Computed properties of Hf2SiGeO8 (Fmm2)

This crystal was derived from TiSiO4 (Fmmm; itself made from SiO2 by substitution) by replacing Ti by Hf, then replacing 50% of the Si by Ge in an ordered pattern.

How was it computed?
VASP relaxed the cell in PBEsol, with PBE PAW potentials (O, Si, Ge_d, Hf_pv), a 520 eV cutoff, Gaussian smearing of 0.02 eV. That geometry also served for the hybrid HSE06@PBE (GPAW). A copy was also relaxed with the machine-learned potential MACE-MPA-0.

Computing times, on virtual CPUs of a shared server
Method | k-points | One run
PBEsol (VASP) | 5×5×5 | not given
r2SCAN (VASP) | 5×5×5 | not given
HSE06@PBE (GPAW) | 3×3×3 | 8.3 min on 6 CPUs
MACE-MPA-0 | n/a | under 1 s on 1 CPU
One run is the wall time to compute the 12-atom cell from scratch, at fixed geometry with those k-points, plus any analysis of its bands, orbitals and charges, which differs between methods.

A machine-learned potential finds that this structure, once disturbed, distorts and gains at least 13 meV per atom.

Where are the atoms?
The crystal is orthorhombic (Fmm2). Its primitive cell in extended XYZ format, in Å:
12
Lattice="0 0 5.7216 -4.6196 -5.1097 -2.8608 5.559 -5.0257 -2.8608" pbc="T T T"
O -2.28 -2.522 -1.371
O 2.738 -2.559 1.43
O 2.738 -2.559 -1.43
O -2.28 -2.522 1.371
O -2.489 -4.885 2.861
O -0.073 -2.067 0
O 0.949 -7.993 0
O 3.51 -5.306 -2.861
Ge -2.888 -3.194 2.861
Si -1.689 -1.869 0
Hf 1.823 -1.685 0
Hf 3.699 -3.381 2.861

What does the calculation predict?
Property | Method and value
Band gap (eV) | PBEsol gives 4.35, HSE06@PBE gives 5.97
Formation energy (eV/atom) | PBEsol gives −2.759, MACE-MPA-0 gives −2.860
Volume per atom (Å³) | PBEsol gives 24.61, MACE-MPA-0 gives 25.21
Harmonic-mean electron mass (m_e) | PBEsol gives 0.731

In PBEsol the gap is nearly direct; the valence edge is mainly O p. Local-orbital PBEsol in the program SIESTA disagrees on the harmonic-mean electron mass, giving 0.999 m_e.

What is known of its stability?
At 0 K, MACE-MPA-0 finds it unstable, with imaginary vibration at the zone centre (down to 92i cm⁻¹).